Crystal record: MgPd2Ga (P63/mmc)

MgPd2Ga was built from ScPd2Ga (P63/mmc) by replacing Sc by Mg.

Our DFT code relaxed the cell in r2SCAN, with our DFT code's soft PAW datasets, plane waves to 500 eV, Gaussian smearing of 0.1 eV. A copy was also relaxed with the hybrid HSE06 (our DFT code) and PBEsol (our DFT code).

Computing times, on virtual CPUs of a shared Intel Xeon server
Method | k-points | One run
r2SCAN (our DFT code) | 10×10×5 | 58 s on 1 CPU
PBEsol (our DFT code) | 10×10×5 | 40 s on 1 CPU
mBEEF (VASP) | 10×10×5 | not given
r2SCAN+D3(BJ)-ATM (our DFT code) | 10×10×5 | 37 s on 1 CPU
HSE06 (our DFT code) | 8×8×4 | 64 s on 6 CPUs
One run is the wall time to compute the 8-atom cell from scratch, at fixed geometry with those k-points, plus any analysis of its bands, orbitals and charges, which differs between methods.

The resistivity is only the part that phonons cause in a perfect, ordered crystal, by the Boltzmann equation with harmonic phonons and no thermal expansion. In tests, half of 74 compounds measured 1.1 to 2 times r2SCAN's value, or 1.2 to 2.1 times PBEsol's, in part from their defects. A quarter measured more, carbides often several times as much, and a few about a third less than was computed. The mean over directions is the inverse of the mean conductivity, and is near a polycrystal's value. HSE06 tends to make a metal's bands too wide and its moments too large, so a GGA is often nearer to measurement.

Property | r2SCAN | HSE06 | PBEsol
Formation energy (eV/atom) | −0.641 | −0.781 | −0.639
Volume per atom (Å³) | 16.53 | 16.70 | 16.31
Resistivity from phonons at 300 K (mean over directions), in μΩ cm | 9.8 | n/a | 9.1
Bulk modulus (GPa) | n/a | n/a | 115

It has no band gap in r2SCAN. It has none in HSE06 either.

At 0 K, r2SCAN finds no imaginary vibration in a supercell of 256 atoms.

The crystal is hexagonal (P63/mmc). Its primitive cell in JSON:
{"lattice_angstrom": [[4.2667, 0.0, 0.0], [-2.1333, 3.695, 0.0], [0.0, 0.0, 8.3892]], "species": ["Mg", "Mg", "Ga", "Ga", "Pd", "Pd", "Pd", "Pd"], "fractional": [[0.3333, 0.6667, 0.25], [0.6667, 0.3333, 0.75], [0.0, 0.0, 0.0], [0.0, 0.0, 0.5], [0.3333, 0.6667, 0.582], [0.6667, 0.3333, 0.418], [0.6667, 0.3333, 0.082], [0.3333, 0.6667, 0.918]]}